Relaxed structures: Ta2O5

In Ta2O5, one Ta atom in 8 was replaced by Na, Re or Ir. All runs used one cell of 28 atoms, in which the atoms and the lattice relaxed.

Na substituting for Ta in Ta2O5 (Cmmm), 1 in 8, spin-polarized, relaxed in r2SCAN:
28
Lattice="0 7.7298 0 -1.6883 3.8649 -6.456 -7.7389 3.8649 0.4123" pbc="T T T"
O -2.622 7.73 -5.671
O -6.521 11.595 -5.389
O -6.413 7.73 -5.282
O -2.602 3.865 -5.204
Ta -4.523 7.73 -4.892
Ta -4.509 11.595 -4.944
O -4.462 5.793 -4.804
O -4.462 9.666 -4.804
Ta -8.375 11.595 -4.808
Ta -8.442 7.73 -4.738
O -8.401 9.677 -4.576
O -8.401 13.513 -4.576
O -4.535 7.73 -2.98
O -7.969 11.595 -2.961
O -4.793 11.595 -2.965
O -8.093 7.73 -2.758
O -1.63 2.179 -1.961
O -1.63 5.551 -1.961
Na -1.058 7.73 -1.387
Ta -1.031 3.865 -1.343
O -4.996 5.793 -1.168
O -4.996 9.667 -1.168
Ta -4.815 7.73 -1.082
Ta -4.93 3.865 -1.01
O -2.974 3.865 -0.56
O -6.817 7.73 -0.468
O -3.022 7.73 -0.486
O -6.699 3.865 -0.253

Na substituting for Ta in Ta2O5 (Cmmm), 1 in 8, spin-polarized, relaxed in PBEsol (doubtful):
28
Lattice="0 7.7824 0 -1.8046 3.8912 -6.4684 -7.7785 3.8912 0.284" pbc="T T T"
O -2.735 7.782 -5.748
O -6.506 7.782 -5.395
O -6.665 11.674 -5.402
O -2.698 3.891 -5.114
O -4.563 5.842 -4.967
Ta -4.618 7.782 -4.967
O -4.563 9.722 -4.967
Ta -4.638 11.674 -4.971
Ta -8.549 7.782 -4.863
O -8.559 9.726 -4.904
Ta -8.562 11.674 -4.922
O -8.559 13.621 -4.904
O -4.622 7.782 -3.059
O -8.58 11.674 -3.108
O -5.008 11.674 -3.054
O -8.098 7.782 -2.996
O -1.74 2.241 -1.705
O -1.74 5.542 -1.705
Ta -0.906 3.891 -1.444
Na -1.047 7.782 -1.285
Ta -4.952 3.891 -1.161
O -4.889 5.835 -1.136
Ta -4.792 7.782 -1.134
O -4.889 9.73 -1.136
O -2.959 3.891 -0.695
O -6.776 7.782 -0.652
O -3.023 7.782 -0.488
O -6.706 3.891 -0.415

Na substituting for Ta in Ta2O5 (Cmmm), 1 in 8, spin-polarized, relaxed in r2SCAN+D3(BJ):
28
Lattice="0 7.7093 0 -1.6578 3.8547 -6.4362 -7.716 3.8547 0.4416" pbc="T T T"
O -2.588 7.709 -5.64
O -6.474 11.564 -5.358
O -2.568 3.855 -5.194
O -6.371 7.709 -5.249
Ta -4.48 7.709 -4.86
Ta -4.469 11.564 -4.924
O -4.42 5.777 -4.766
O -4.42 9.642 -4.766
Ta -8.319 11.564 -4.755
Ta -8.391 7.709 -4.692
O -8.344 9.651 -4.513
O -8.344 13.477 -4.513
O -4.502 7.709 -2.955
O -7.87 11.564 -2.913
O -4.758 11.564 -2.943
O -8.047 7.709 -2.71
O -1.625 2.178 -1.972
O -1.625 5.532 -1.972
Na -1.065 7.709 -1.399
Ta -1.037 3.855 -1.332
O -5.006 5.776 -1.165
O -5.006 9.643 -1.165
Ta -4.812 7.709 -1.067
Ta -4.927 3.855 -0.984
O -2.971 3.855 -0.544
O -3.016 7.709 -0.481
O -6.802 7.709 -0.427
O -6.694 3.855 -0.224

Re substituting for Ta in Ta2O5 (Cmmm), 1 in 8, spin-polarized, relaxed in r2SCAN:
28
Lattice="0 7.6872 0 -1.9791 3.8436 -6.4685 -7.6994 3.8436 0.0556" pbc="T T T"
O -2.93 11.531 -5.665
O -6.787 7.687 -5.6
O -2.935 7.687 -5.601
O -6.79 11.531 -5.574
O -4.84 5.764 -5.177
O -4.84 9.61 -5.177
Ta -8.682 7.687 -5.07
Ta -4.853 7.687 -5.108
O -8.722 9.605 -5.129
Ta -4.883 11.531 -5.123
O -8.722 13.457 -5.129
Ta -8.712 11.531 -4.985
O -4.806 3.844 -3.23
O -8.678 7.687 -3.171
O -4.896 7.687 -3.215
O -0.994 7.687 -3.189
O -0.97 1.88 -1.275
Ta -4.819 3.844 -1.338
Ta -0.96 3.844 -1.323
O -4.811 5.765 -1.263
O -0.97 5.807 -1.275
Ta -4.845 7.687 -1.322
O -4.811 9.609 -1.263
Re -0.972 7.687 -1.247
O -2.906 7.687 -0.856
O -6.733 3.844 -0.843
O -2.882 3.844 -0.832
O -6.751 7.687 -0.799

Re substituting for Ta in Ta2O5 (Cmmm), 1 in 8, spin-polarized, relaxed in PBEsol (doubtful):
28
Lattice="0 7.688 0 -1.9824 3.844 -6.4479 -7.703 3.844 0.0525" pbc="T T T"
O -2.932 11.532 -5.663
O -6.796 7.688 -5.585
O -2.941 7.688 -5.583
O -6.792 11.532 -5.56
O -4.841 5.765 -5.177
O -4.841 9.611 -5.177
Ta -8.687 7.688 -5.061
Ta -4.859 7.688 -5.098
O -8.742 9.607 -5.087
Ta -4.882 11.532 -5.116
O -8.742 13.457 -5.087
Ta -8.716 11.532 -4.986
O -4.803 3.844 -3.226
O -8.674 7.688 -3.159
O -4.909 7.688 -3.208
O -0.986 7.688 -3.165
O -0.967 1.869 -1.271
Ta -4.821 3.844 -1.332
Ta -0.961 3.844 -1.31
O -4.822 5.766 -1.26
O -0.967 5.819 -1.271
Ta -4.844 7.688 -1.312
Re -0.97 7.688 -1.254
O -4.822 9.61 -1.26
O -2.902 7.688 -0.871
O -6.741 3.844 -0.842
O -2.885 3.844 -0.838
O -6.754 7.688 -0.78

Re substituting for Ta in Ta2O5 (Cmmm), 1 in 8, spin-polarized, relaxed in r2SCAN+D3(BJ):
28
Lattice="0 7.6784 0 -1.9758 3.8392 -6.458 -7.6876 3.8392 0.0558" pbc="T T T"
O -2.924 11.518 -5.654
O -6.776 7.678 -5.591
O -2.93 7.678 -5.59
O -6.779 11.518 -5.565
O -4.831 5.758 -5.17
O -4.831 9.599 -5.17
Ta -8.668 7.678 -5.061
Ta -4.846 7.678 -5.099
O -8.708 9.594 -5.122
Ta -4.874 11.518 -5.115
O -8.708 13.441 -5.122
Ta -8.699 11.518 -4.977
O -4.796 3.839 -3.225
O -8.665 7.678 -3.165
O -4.894 7.678 -3.21
O -0.993 7.678 -3.183
O -0.968 1.878 -1.272
Ta -4.811 3.839 -1.336
Ta -0.958 3.839 -1.32
O -4.804 5.758 -1.26
O -0.968 5.8 -1.272
Ta -4.838 7.678 -1.318
O -4.804 9.598 -1.26
Re -0.97 7.678 -1.246
O -2.902 7.678 -0.857
O -6.723 3.839 -0.843
O -2.877 3.839 -0.831
O -6.741 7.678 -0.795

Ir substituting for Ta in Ta2O5 (Cmmm), 1 in 8, spin-polarized, relaxed in r2SCAN:
28
Lattice="0 7.6821 0 -1.9885 3.841 -6.4532 -7.725 3.841 0.052" pbc="T T T"
O -2.94 11.523 -5.66
O -6.804 7.682 -5.588
O -2.947 7.682 -5.588
O -6.828 11.523 -5.554
O -4.849 5.76 -5.172
O -4.849 9.604 -5.172
Ta -8.69 7.682 -5.085
Ta -4.865 7.682 -5.111
O -8.765 9.595 -5.122
Ta -4.927 11.523 -5.142
O -8.765 13.451 -5.122
Ta -8.751 11.523 -4.943
O -4.818 3.841 -3.24
O -8.696 7.682 -3.16
O -4.93 7.682 -3.219
O -1.003 7.682 -3.176
Ta -4.84 3.841 -1.361
Ta -0.957 3.841 -1.321
O -4.822 5.761 -1.258
Ta -4.865 7.682 -1.333
O -4.822 9.603 -1.258
O -0.973 1.875 -1.244
O -0.973 5.807 -1.244
Ir -0.975 7.682 -1.197
O -2.944 7.682 -0.852
O -6.728 3.841 -0.837
O -2.882 3.841 -0.845
O -6.781 7.682 -0.812

Ir substituting for Ta in Ta2O5 (Cmmm), 1 in 8, spin-polarized, relaxed in PBEsol:
28
Lattice="0 7.6832 0 -1.988 3.8416 -6.434 -7.7256 3.8416 0.0527" pbc="T T T"
O -6.808 7.683 -5.572
O -2.949 7.683 -5.566
O -2.938 11.525 -5.645
O -6.822 11.525 -5.535
O -4.845 5.761 -5.166
O -4.845 9.605 -5.166
Ta -8.693 7.683 -5.067
Ta -4.868 7.683 -5.1
O -8.771 9.597 -5.109
Ta -4.92 11.525 -5.128
O -8.771 13.453 -5.109
Ta -8.748 11.525 -4.935
O -4.806 3.842 -3.231
O -4.942 7.683 -3.207
O -0.997 7.683 -3.163
O -8.695 7.683 -3.149
Ta -4.841 3.842 -1.348
Ta -0.957 3.842 -1.305
Ta -4.864 7.683 -1.32
O -0.972 1.879 -1.241
O -4.828 5.762 -1.245
O -0.972 5.804 -1.241
Ir -0.974 7.683 -1.197
O -4.828 9.605 -1.245
O -2.936 7.683 -0.865
O -6.738 3.842 -0.847
O -2.889 3.842 -0.842
O -6.777 7.683 -0.794

Ir substituting for Ta in Ta2O5 (Cmmm), 1 in 8, spin-polarized, relaxed in r2SCAN+D3(BJ):
28
Lattice="0 7.6729 0 -1.986 3.8365 -6.4414 -7.7133 3.8365 0.0514" pbc="T T T"
O -6.794 7.673 -5.579
O -2.944 7.673 -5.576
O -2.935 11.509 -5.648
O -6.818 11.509 -5.543
O -4.841 5.754 -5.165
O -4.841 9.592 -5.165
Ta -8.678 7.673 -5.075
Ta -4.859 7.673 -5.102
O -8.754 9.584 -5.115
Ta -4.918 11.509 -5.134
O -8.754 13.435 -5.115
Ta -8.738 11.509 -4.935
O -4.806 3.836 -3.236
O -8.681 7.673 -3.155
O -4.93 7.673 -3.213
O -1.001 7.673 -3.169
Ta -4.832 3.836 -1.359
Ta -0.955 3.836 -1.317
O -4.814 5.754 -1.254
Ta -4.858 7.673 -1.329
O -4.814 9.592 -1.254
O -0.971 1.873 -1.242
O -0.971 5.8 -1.242
Ir -0.973 7.673 -1.195
O -2.939 7.673 -0.854
O -6.718 3.836 -0.839
O -2.878 3.836 -0.844
O -6.771 7.673 -0.807
